Crystal record: HfTiH4 (P4/nmm)

HfTiH4 was built from TiH2 (I4/mmm) by making a 2 + 2 superlattice of Ti and Hf (001) planes.

Method
PBEsol: plane-wave DFT (VASP), gave the structure
MACE-MPA-0: machine-learned potential, relaxed for itself

Computing times, on virtual CPUs of a shared server
Method | k-points | One run
PBEsol (VASP) | 10×10×4 | 1.8 min on 1 CPU
MACE-MPA-0 | n/a | under 1 s on 1 CPU
One run is the wall time to compute the 12-atom cell from scratch, at fixed geometry with those k-points, plus any analysis of its bands, orbitals and charges, which differs between methods.

The density of states is a broadened average over interpolated bands, and can be 20% or more from the value at the Fermi level itself.

Structure
The crystal is tetragonal (P4/nmm). Its primitive cell in POSCAR format:
HfTiH4
1.0
3.3011 0 0
0 3.3011 0
0 0 8.5069
H Hf Ti
8 2 2
Direct
0.5 0 0.125
0.5 0 0.625
0 0.5 0.3927
0 0.5 0.8573
0 0.5 0.125
0 0.5 0.625
0.5 0 0.3927
0.5 0 0.8573
0 0 0.9878
0.5 0.5 0.2622
0 0 0.5134
0.5 0.5 0.7366

Properties
Method | Formation energy (eV/atom) | Volume per atom (Å³) | Bulk modulus (GPa) | Density of states within 0.4 eV of E_F (states/eV per atom)
PBEsol | −0.591 | 7.73 | n/a | 0.30
MACE-MPA-0 | −0.563 | 7.98 | 168 | n/a

It has no band gap in PBEsol, and the states at the Fermi level are mainly Ti d and Hf d.

Stability
At 0 K, MACE-MPA-0 finds no imaginary vibration in a supercell of 48 atoms.